Relaxed structures: MgSe

Hydrostatic pressure was applied to MgSe. The atoms and the lattice relaxed at each pressure.

MgSe (P63mc), relaxed in PBEsol (VASP):
{"group": "P6_3mc", "cell": {"a": 4.219, "c": 6.782}, "sites": [["Mg", "2b", "1/3", "2/3", 0.9976], ["Se", "2b", "1/3", "2/3", 0.3774]]}

MgSe (P63mc), relaxed in LDA (Quantum ESPRESSO):
{"group": "P6_3mc", "cell": {"a": 4.173, "c": 6.716}, "sites": [["Mg", "2b", "1/3", "2/3", 0.9978], ["Se", "2b", "1/3", "2/3", 0.3772]]}

MgSe (P63mc), relaxed in MS2 (VASP):
{"group": "P6_3mc", "cell": {"a": 4.213, "c": 6.808}, "sites": [["Mg", "2b", "1/3", "2/3", 0.9983], ["Se", "2b", "1/3", "2/3", 0.3767]]}

MgSe (P63mc), relaxed in PBE (SIESTA):
{"group": "P6_3mc", "cell": {"a": 4.29, "c": 6.902}, "sites": [["Mg", "2b", "1/3", "2/3", 0.9978], ["Se", "2b", "1/3", "2/3", 0.3772]]}

MgSe (P63mc), at 1.5 GPa, relaxed in PBEsol (VASP):
{"group": "P6_3mc", "cell": {"a": 4.181, "c": 6.706}, "sites": [["Mg", "2b", "1/3", "2/3", 0.9973], ["Se", "2b", "1/3", "2/3", 0.3777]]}

MgSe (P63mc), at 1.5 GPa, relaxed in LDA (Quantum ESPRESSO):
{"group": "P6_3mc", "cell": {"a": 4.138, "c": 6.645}, "sites": [["Mg", "2b", "1/3", "2/3", 0.9975], ["Se", "2b", "1/3", "2/3", 0.3775]]}

MgSe (P63mc), at 1.5 GPa, relaxed in PBE (SIESTA):
{"group": "P6_3mc", "cell": {"a": 4.247, "c": 6.821}, "sites": [["Mg", "2b", "1/3", "2/3", 0.9975], ["Se", "2b", "1/3", "2/3", 0.3775]]}

MgSe (P63mc), at 3 GPa, relaxed in PBEsol (VASP):
{"group": "P6_3mc", "cell": {"a": 4.149, "c": 6.635}, "sites": [["Mg", "2b", "1/3", "2/3", 0.9969], ["Se", "2b", "1/3", "2/3", 0.3781]]}

MgSe (P63mc), at 3 GPa, relaxed in LDA (Quantum ESPRESSO):
{"group": "P6_3mc", "cell": {"a": 4.107, "c": 6.58}, "sites": [["Mg", "2b", "1/3", "2/3", 0.9971], ["Se", "2b", "1/3", "2/3", 0.3779]]}

MgSe (P63mc), at 3 GPa, relaxed in PBE (SIESTA):
{"group": "P6_3mc", "cell": {"a": 4.211, "c": 6.747}, "sites": [["Mg", "2b", "1/3", "2/3", 0.9972], ["Se", "2b", "1/3", "2/3", 0.3778]]}

MgSe (P63mc), at 4.5 GPa, relaxed in PBEsol (VASP):
{"group": "P6_3mc", "cell": {"a": 4.121, "c": 6.566}, "sites": [["Mg", "2b", "1/3", "2/3", 0.9963], ["Se", "2b", "1/3", "2/3", 0.3787]]}

MgSe (P63mc), at 4.5 GPa, relaxed in LDA (Quantum ESPRESSO):
{"group": "P6_3mc", "cell": {"a": 4.08, "c": 6.517}, "sites": [["Mg", "2b", "1/3", "2/3", 0.9967], ["Se", "2b", "1/3", "2/3", 0.3783]]}

MgSe (P63mc), at 4.5 GPa, relaxed in PBE (SIESTA):
{"group": "P6_3mc", "cell": {"a": 4.181, "c": 6.668}, "sites": [["Mg", "2b", "1/3", "2/3", 0.9964], ["Se", "2b", "1/3", "2/3", 0.3786]]}

MgSe (P63mc), at 6 GPa, relaxed in PBEsol (VASP):
{"group": "P6_3mc", "cell": {"a": 4.098, "c": 6.494}, "sites": [["Mg", "2b", "1/3", "2/3", 0.9955], ["Se", "2b", "1/3", "2/3", 0.3795]]}

MgSe (P63mc), at 6 GPa, relaxed in LDA (Quantum ESPRESSO):
{"group": "P6_3mc", "cell": {"a": 4.057, "c": 6.451}, "sites": [["Mg", "2b", "1/3", "2/3", 0.996], ["Se", "2b", "1/3", "2/3", 0.379]]}

MgSe (P63mc), at 6 GPa, relaxed in MS2 (VASP):
{"group": "P6_3mc", "cell": {"a": 4.086, "c": 6.566}, "sites": [["Mg", "2b", "1/3", "2/3", 0.9975], ["Se", "2b", "1/3", "2/3", 0.3775]]}

MgSe (P63mc), at 6 GPa, relaxed in PBE (SIESTA):
{"group": "P6_3mc", "cell": {"a": 4.16, "c": 6.578}, "sites": [["Mg", "2b", "1/3", "2/3", 0.9952], ["Se", "2b", "1/3", "2/3", 0.3798]]}
